Relaxed structures: Cd2SSe

One point defect at a time was put into strained Cd2SSe: Se-on-S antisite; Se vacancy; S-on-Se antisite. The perfect cell has 32 atoms. Its lattice was held, and the atoms relaxed.

Cd2SSe (P-4m2), under +1.5% of biaxial strain in the (001) plane, relaxed in PBEsol (VASP):
{"group": "P-4m2", "cell": {"a": 4.278, "c": 5.827}, "sites": [["Cd", "2g", 0, 0.5, 0.2626], ["S", "1c", 0.5, 0.5, 0.5], ["Se", "1a", 0, 0, 0]]}

A neutral Se-on-S antisite in Cd2SSe (P-4m2), under +1.5% of biaxial strain in the (001) plane, 32-atom cell, relaxed in PBEsol (VASP):
{"group": "I-42m", "cell": {"a": 12.1, "c": 11.654}, "sites": [["Cd", "8i", 0.1242, 0.1242, 0.8809], ["Cd", "8i", 0.1294, 0.1294, 0.3772], ["Cd", "16j", 0.1245, 0.3749, 0.618], ["S", "2a", 0, 0, 0], ["S", "4c", 0, 0.5, 0], ["S", "8i", 0.2485, 0.2485, 0.0003], ["Se", "2b", 0, 0, 0.5], ["Se", "16j", 0.0003, 0.2513, 0.7512]]}

A neutral Se vacancy in Cd2SSe (P-4m2), under +1.5% of biaxial strain in the (001) plane, 32-atom cell, relaxed in PBEsol (VASP):
31
Lattice="-8.556 0 5.8269 0 -8.556 5.8269 8.556 0 5.8269" pbc="T T T"
Cd 0.112 -1.57 1.251
S -2.019 -2.079 2.83
S 2.103 -2.103 2.885
Cd -2.068 -4.186 4.32
Se 4.274 -4.227 5.812
Se 0.01 -4.459 5.925
Cd 0.112 -6.975 7.077
Cd 4.26 -6.373 7.345
Cd -4.296 -2.172 7.345
Cd 0.071 -2.201 7.363
Cd -4.289 -6.405 7.477
Cd 4.267 -2.14 7.477
S -2.019 -6.467 8.657
S 2.103 -6.443 8.712
S 6.439 -6.367 8.739
S -2.117 -2.178 8.739
S -6.452 -6.508 8.895
S 2.104 -2.038 8.895
Cd -2.179 -8.551 10.119
Cd -2.068 -4.36 10.147
Cd 2.072 -4.295 10.117
Cd -6.484 -4.25 10.117
Cd 2.114 -8.551 10.152
Cd -6.798 -8.551 10.591
Se 4.274 -4.318 11.639
Se -4.334 -8.551 11.675
Se -0.03 -8.551 11.7
Se 4.262 -8.551 11.724
Se 0.01 -4.087 11.752
Cd 0.071 -6.344 13.19
Cd -2.464 -8.551 15.715

A neutral S-on-Se antisite in Cd2SSe (P-4m2), under +1.5% of biaxial strain in the (001) plane, 32-atom cell, relaxed in PBEsol (VASP):
{"group": "I-42m", "cell": {"a": 12.1, "c": 11.654}, "sites": [["Cd", "8i", 0.121, 0.121, 0.8732], ["Cd", "8i", 0.1255, 0.1255, 0.3688], ["Cd", "16j", 0.1246, 0.3741, 0.6319], ["S", "2a", 0, 0, 0], ["S", "16j", 0.0001, 0.2487, 0.7516], ["Se", "2b", 0, 0, 0.5], ["Se", "4c", 0, 0.5, 0], ["Se", "8i", 0.2489, 0.2489, 0.9997]]}
